Relaxed structures: InGaSb2

In InGaSb2, one Sb atom in 14 (next to 3 Ga and 1 In) was replaced by S, As or Sn. All runs used one cell of 28 atoms, in which the atoms and the lattice relaxed.

S substituting for Sb (next to 3 Ga and 1 In) in InGaSb2 (R3m), 1 in 14, relaxed in LDA (VASP):
{"group": "R3", "cell": {"a": 11.683, "c": 21.607}, "sites": [["Ga", "3a", 0, 0, 0.4994], ["Ga", "9b", 0.0445, 0.8174, 0.1637], ["Ga", "9b", 0.1467, 0.4305, 0.5004], ["In", "3a", 0, 0, 0.0079], ["In", "9b", 0.0447, 0.8066, 0.6653], ["In", "9b", 0.1409, 0.4292, 0.0021], ["S", "3a", 0, 0, 0.1299], ["Sb", "3a", 0, 0, 0.6198], ["Sb", "9b", 0.0444, 0.8119, 0.2853], ["Sb", "9b", 0.0507, 0.8099, 0.7945], ["Sb", "9b", 0.1404, 0.4255, 0.1306], ["Sb", "9b", 0.1447, 0.4308, 0.6225]]}

As substituting for Sb (next to 3 Ga and 1 In) in InGaSb2 (R3m), 1 in 14, relaxed in LDA (VASP):
{"group": "R3", "cell": {"a": 11.65, "c": 21.657}, "sites": [["As", "3a", 0, 0, 0.8704], ["Ga", "3a", 0, 0, 0.5005], ["Ga", "9b", 0.0497, 0.2374, 0.1669], ["Ga", "9b", 0.1524, 0.711, 0.502], ["In", "3a", 0, 0, 0.9925], ["In", "9b", 0.0461, 0.238, 0.665], ["In", "9b", 0.1414, 0.7138, 0.0005], ["Sb", "3a", 0, 0, 0.38], ["Sb", "9b", 0.0465, 0.2349, 0.0455], ["Sb", "9b", 0.0499, 0.2415, 0.5366], ["Sb", "9b", 0.1425, 0.7175, 0.8717], ["Sb", "9b", 0.1441, 0.7125, 0.3808]]}

Sn substituting for Sb (next to 3 Ga and 1 In) in InGaSb2 (R3m), 1 in 14, relaxed in LDA (VASP):
{"group": "R3", "cell": {"a": 11.656, "c": 21.861}, "sites": [["Ga", "3a", 0, 0, 0.4994], ["Ga", "9b", 0.0472, 0.813, 0.1658], ["Ga", "9b", 0.1415, 0.4282, 0.4992], ["In", "3a", 0, 0, 0.0039], ["In", "9b", 0.0498, 0.8108, 0.669], ["In", "9b", 0.1436, 0.4292, 0.0012], ["Sb", "3a", 0, 0, 0.6197], ["Sb", "9b", 0.0465, 0.8081, 0.7966], ["Sb", "9b", 0.0484, 0.8079, 0.2861], ["Sb", "9b", 0.1435, 0.4302, 0.6191], ["Sb", "9b", 0.1439, 0.4285, 0.129], ["Sn", "3a", 0, 0, 0.1293]]}
